Relaxed structures: Ge6Si

One point defect at a time was put into Ge6Si: Si vacancy; Ge-on-Si antisite; Ge vacancy (site 6 of 6). The perfect cell has 56 atoms. Its lattice was held, and the atoms relaxed.

Ge6Si (C2/m), relaxed in PBE:
{"group": "C2/m", "cell": {"a": 7.001, "b": 4.041, "c": 23.183, "beta": 95.76}, "sites": [["Ge", "4i", 0.018, 0, 0.0539], ["Ge", "4i", 0.0883, 0.5, 0.7651], ["Ge", "4i", 0.1246, 0, 0.3737], ["Ge", "4i", 0.1606, 0, 0.4819], ["Ge", "4i", 0.1968, 0.5, 0.0905], ["Ge", "4i", 0.2328, 0.5, 0.1984], ["Si", "4i", 0.0533, 0.5, 0.66]]}

A neutral Si vacancy in Ge6Si (C2/m), 56-atom cell, relaxed in PBE:
55
Lattice="4.0414 -6.9999 0 -8.084 -0.0007 0.0012 4.0456 2.3357 -23.0665" pbc="T T T"
Ge 2.031 -1.161 -21.914
Ge 0 -4.66 -21.818
Ge 4.051 -4.661 -21.819
Ge -2.015 -1.17 -21.818
Ge 2.026 -3.478 -20.989
Ge 0.021 -0.006 -20.989
Ge 4.036 -0.003 -20.984
Ge 6.066 -3.498 -20.949
Ge 2.025 -3.489 -18.476
Ge 0.011 -0.002 -18.476
Ge 4.042 0 -18.474
Ge 6.064 -3.499 -18.441
Ge 0.009 -2.328 -17.595
Ge 4.037 -2.326 -17.594
Ge -2.015 1.17 -17.624
Ge 2.025 1.159 -17.594
Si -2.018 1.168 -15.178
Si 0.009 -2.328 -15.148
Si 4.034 -2.327 -15.146
Si 2.022 1.158 -15.146
Ge 0.006 -4.669 -14.378
Ge 4.039 -4.668 -14.378
Ge -2.02 -1.16 -14.378
Ge 2.021 -1.166 -14.315
Ge 0.002 -4.669 -11.866
Ge 4.04 -4.667 -11.866
Ge -2.021 -1.164 -11.866
Ge 2.018 -1.168 -11.763
Ge -2.021 -3.5 -11.028
Ge 2.021 -3.541 -10.968
Ge -4.01 0.018 -10.969
Ge -0.035 0.021 -10.968
Ge -2.021 -3.5 -8.529
Ge 2.02 -3.54 -8.439
Ge -4.014 0.016 -8.438
Ge -0.035 0.019 -8.439
Si -2.025 -5.846 -7.767
Si -4.055 -2.33 -7.767
Si 0.012 -2.327 -7.77
Ge 2.011 -5.839 -7.236
Ge -2.024 -5.802 -5.352
Ge -4.016 -2.352 -5.352
Ge -0.025 -2.348 -5.356
Ge 0.2 -4.782 -4.73
Ge 3.835 -4.786 -4.725
Ge -2.021 -0.936 -4.73
Ge -6.062 -1.167 -4.593
Ge -4.077 -4.687 -2.192
Ge 0.048 -4.692 -2.196
Ge -2.018 -1.112 -2.196
Ge -6.062 -1.167 -2.094
Ge -2.012 -3.495 -1.401
Ge 2.026 -3.507 -1.257
Ge -4.034 0.004 -1.259
Ge -0.004 0.008 -1.257

A neutral Ge-on-Si antisite in Ge6Si (C2/m), 56-atom cell, relaxed in PBE:
56
Lattice="4.0414 -6.9999 0 -8.084 -0.0007 0.0012 4.0456 2.3357 -23.0665" pbc="T T T"
Ge 0.004 -4.665 -21.819
Ge 4.044 -4.665 -21.82
Ge -2.018 -1.164 -21.819
Ge 2.024 -1.165 -21.807
Ge 2.024 -3.5 -20.974
Ge 6.066 -3.498 -20.982
Ge 0.002 0.003 -20.974
Ge 4.047 0.003 -20.974
Ge 2.023 -3.5 -18.488
Ge 6.066 -3.498 -18.497
Ge 0.002 0.002 -18.488
Ge 4.046 0.003 -18.489
Ge 0.001 -2.333 -17.651
Ge 4.046 -2.333 -17.652
Ge 2.024 1.171 -17.652
Ge -2.018 1.168 -17.645
Si 0 -2.334 -15.229
Si 4.046 -2.333 -15.229
Si -2.019 1.168 -15.222
Si 2.023 1.17 -15.229
Ge 2.023 -1.166 -14.467
Ge 0.001 -4.666 -14.448
Ge 4.044 -4.665 -14.449
Ge -2.019 -1.166 -14.448
Ge 0.001 -4.666 -11.954
Ge 4.044 -4.665 -11.954
Ge -2.019 -1.166 -11.954
Ge 2.023 -1.166 -11.978
Ge -2.019 -3.499 -11.117
Ge 2.022 -3.492 -11.128
Ge -4.047 -0.003 -11.127
Ge 0.008 -0.003 -11.128
Ge -2.02 -3.499 -8.622
Ge 2.022 -3.465 -8.638
Ge -4.07 -0.017 -8.637
Ge 0.032 -0.016 -8.638
Si -2.02 -5.833 -7.843
Ge 2.022 -5.832 -7.843
Si -4.041 -2.333 -7.843
Si 0.002 -2.332 -7.844
Ge -2.021 -5.834 -5.416
Ge 2.021 -5.833 -5.367
Ge -4.042 -2.333 -5.416
Ge 0.002 -2.332 -5.417
Ge -4.035 -4.663 -4.561
Ge -0.007 -4.663 -4.561
Ge -6.062 -1.167 -4.572
Ge -2.02 -1.174 -4.561
Ge -4.037 -4.664 -2.075
Ge -0.005 -4.664 -2.075
Ge -6.063 -1.167 -2.085
Ge -2.021 -1.172 -2.075
Ge -2.021 -3.5 -1.224
Ge 2.021 -3.499 -1.241
Ge -4.042 -0.001 -1.241
Ge 0.001 0 -1.241

A neutral Ge vacancy (site 6 of 6) in Ge6Si (C2/m), 56-atom cell, relaxed in PBE:
55
Lattice="4.0414 -6.9999 0 -8.084 -0.0007 0.0012 4.0456 2.3357 -23.0665" pbc="T T T"
Ge 0 -4.666 -21.801
Ge 4.044 -4.657 -21.828
Ge -2.023 -1.168 -21.825
Ge 2.03 -1.169 -21.828
Ge 2.028 -3.496 -20.957
Ge 6.059 -3.494 -20.956
Ge 0.005 0.003 -20.984
Ge 4.045 -0.005 -20.956
Ge 0.002 0.001 -18.477
Ge 2.029 -3.495 -18.449
Ge 6.051 -3.493 -18.446
Ge 4.042 -0.013 -18.446
Ge 0 -2.327 -17.613
Ge -2.015 1.163 -17.613
Ge 2.018 1.165 -17.612
Ge 4.039 -2.335 -17.538
Si -0.001 -2.327 -15.174
Si -2.016 1.162 -15.174
Si 2.015 1.163 -15.172
Si 4.036 -2.336 -15.071
Ge 0 -4.667 -14.4
Ge 4.041 -4.703 -14.331
Ge -1.996 -1.152 -14.336
Ge 1.989 -1.149 -14.331
Ge 0.002 -4.665 -11.889
Ge 4.043 -4.946 -11.788
Ge -1.785 -1.031 -11.795
Ge 1.78 -1.026 -11.788
Ge -2.057 -3.478 -11.171
Ge 2.062 -3.476 -11.17
Ge -4.041 -0.043 -11.171
Ge 0.009 0.005 -8.837
Ge -2.016 -3.497 -8.676
Ge 2.023 -3.499 -8.677
Ge -4.036 0.003 -8.676
Si -2.028 -5.838 -7.951
Si 2.04 -5.839 -7.955
Si 0.005 -2.314 -7.955
Si -4.039 -2.332 -7.887
Ge -2.044 -5.847 -5.494
Ge 2.053 -5.85 -5.499
Ge -4.04 -2.332 -5.458
Ge 0.002 -2.297 -5.499
Ge 0.007 -4.663 -4.692
Ge -4.04 -4.666 -4.611
Ge -6.06 -1.166 -4.611
Ge -2.019 -1.166 -4.612
Ge 0.002 -4.665 -2.159
Ge -4.041 -4.672 -2.108
Ge -6.067 -1.164 -2.108
Ge -2.016 -1.164 -2.109
Ge -2.012 -3.504 -1.272
Ge 2.016 -3.503 -1.27
Ge -4.041 0.009 -1.272
Ge 0 0 -1.243
